Relaxed structures: IrSn

In IrSn, one Ir atom in 18 was replaced by Be or Y. All runs used one cell of 36 atoms, in which the atoms and the lattice relaxed.

IrSn (P-3m1), relaxed in r2SCAN+D3(BJ)-ATM:
{"group": "P-3m1", "cell": {"a": 3.976, "c": 5.628}, "sites": [["Ir", "1a", 0, 0, 0], ["Ir", "1b", 0, 0, 0.5], ["Sn", "2d", "1/3", "2/3", 0.7499]]}

Be substituting for Ir in IrSn (P-3m1), 1 in 18, relaxed in r2SCAN:
{"group": "R-3m", "cell": {"a": 12.083, "c": 16.589}, "sites": [["Be", "3a", 0, 0, 0], ["Ir", "3b", 0, 0, 0.5], ["Ir", "6c", 0, 0, 0.1421], ["Ir", "6c", 0, 0, 0.3285], ["Ir", "18f", 0, 0.3397, 0], ["Ir", "18g", 0, 0.3296, 0.5], ["Sn", "18h", 0.0975, 0.5488, 0.5845], ["Sn", "18h", 0.1081, 0.2161, 0.2438], ["Sn", "18h", 0.1099, 0.2198, 0.5854]]}

Be substituting for Ir in IrSn (P-3m1), 1 in 18, relaxed in PBEsol:
{"group": "R-3m", "cell": {"a": 12.052, "c": 16.473}, "sites": [["Be", "3a", 0, 0, 0], ["Ir", "3b", 0, 0, 0.5], ["Ir", "6c", 0, 0, 0.1436], ["Ir", "6c", 0, 0, 0.3289], ["Ir", "18f", 0, 0.3403, 0], ["Ir", "18g", 0, 0.33, 0.5], ["Sn", "18h", 0.0984, 0.5492, 0.5852], ["Sn", "18h", 0.1079, 0.2157, 0.2436], ["Sn", "18h", 0.11, 0.22, 0.5851]]}

Be substituting for Ir in IrSn (P-3m1), 1 in 18, relaxed in r2SCAN+D3(BJ)-ATM:
{"group": "R-3m", "cell": {"a": 12.04, "c": 16.56}, "sites": [["Be", "3a", 0, 0, 0], ["Ir", "3b", 0, 0, 0.5], ["Ir", "6c", 0, 0, 0.1422], ["Ir", "6c", 0, 0, 0.3286], ["Ir", "18f", 0, 0.3403, 0], ["Ir", "18g", 0, 0.3298, 0.5], ["Sn", "18h", 0.0976, 0.5488, 0.585], ["Sn", "18h", 0.1078, 0.2157, 0.2434], ["Sn", "18h", 0.11, 0.2199, 0.5853]]}

Be substituting for Ir in IrSn (P-3m1), 1 in 18, relaxed in HSE06:
{"group": "R-3m", "cell": {"a": 11.982, "c": 16.662}, "sites": [["Be", "3a", 0, 0, 0], ["Ir", "3b", 0, 0, 0.5], ["Ir", "6c", 0, 0, 0.1408], ["Ir", "6c", 0, 0, 0.3287], ["Ir", "18f", 0, 0.3435, 0], ["Ir", "18g", 0, 0.3298, 0.5], ["Sn", "18h", 0.0955, 0.5478, 0.5863], ["Sn", "18h", 0.1071, 0.2142, 0.2418], ["Sn", "18h", 0.1101, 0.2201, 0.5853]]}

Y substituting for Ir in IrSn (P-3m1), 1 in 18, relaxed in r2SCAN:
{"group": "R-3m", "cell": {"a": 11.975, "c": 17.195}, "sites": [["Ir", "3b", 0, 0, 0.5], ["Ir", "6c", 0, 0, 0.1706], ["Ir", "6c", 0, 0, 0.3303], ["Ir", "18f", 0, 0.3197, 0], ["Ir", "18g", 0, 0.3202, 0.5], ["Sn", "18h", 0.0999, 0.55, 0.5667], ["Sn", "18h", 0.1029, 0.5514, 0.9215], ["Sn", "18h", 0.1091, 0.2181, 0.589], ["Y", "3a", 0, 0, 0]]}

Y substituting for Ir in IrSn (P-3m1), 1 in 18, relaxed in PBEsol:
{"group": "R-3m", "cell": {"a": 11.945, "c": 17.064}, "sites": [["Ir", "3b", 0, 0, 0.5], ["Ir", "6c", 0, 0, 0.171], ["Ir", "6c", 0, 0, 0.3303], ["Ir", "18f", 0, 0.3188, 0], ["Ir", "18g", 0, 0.32, 0.5], ["Sn", "18h", 0.1008, 0.5504, 0.5666], ["Sn", "18h", 0.1025, 0.5513, 0.9217], ["Sn", "18h", 0.109, 0.2181, 0.589], ["Y", "3a", 0, 0, 0]]}

Y substituting for Ir in IrSn (P-3m1), 1 in 18, relaxed in r2SCAN+D3(BJ)-ATM:
{"group": "R-3m", "cell": {"a": 11.933, "c": 17.168}, "sites": [["Ir", "3b", 0, 0, 0.5], ["Ir", "6c", 0, 0, 0.1708], ["Ir", "6c", 0, 0, 0.3301], ["Ir", "18f", 0, 0.3191, 0], ["Ir", "18g", 0, 0.3199, 0.5], ["Sn", "18h", 0.1002, 0.5501, 0.5665], ["Sn", "18h", 0.1025, 0.5512, 0.9217], ["Sn", "18h", 0.109, 0.218, 0.5892], ["Y", "3a", 0, 0, 0]]}

Y substituting for Ir in IrSn (P-3m1), 1 in 18, relaxed in HSE12:
{"group": "R-3m", "cell": {"a": 11.833, "c": 17.289}, "sites": [["Ir", "3b", 0, 0, 0.5], ["Ir", "6c", 0, 0, 0.1716], ["Ir", "6c", 0, 0, 0.3288], ["Ir", "18f", 0, 0.3164, 0], ["Ir", "18g", 0, 0.3174, 0.5], ["Sn", "18h", 0.1005, 0.5503, 0.5646], ["Sn", "18h", 0.1006, 0.5503, 0.9225], ["Sn", "18h", 0.1085, 0.217, 0.5909], ["Y", "3a", 0, 0, 0]]}

Y substituting for Ir in IrSn (P-3m1), 1 in 18, relaxed in HSE06:
{"group": "R-3m", "cell": {"a": 11.876, "c": 17.266}, "sites": [["Ir", "3b", 0, 0, 0.5], ["Ir", "6c", 0, 0, 0.1712], ["Ir", "6c", 0, 0, 0.3292], ["Ir", "18f", 0, 0.3173, 0], ["Ir", "18g", 0, 0.3182, 0.5], ["Sn", "18h", 0.1004, 0.5502, 0.5652], ["Sn", "18h", 0.1013, 0.5506, 0.9221], ["Sn", "18h", 0.1086, 0.2173, 0.5904], ["Y", "3a", 0, 0, 0]]}
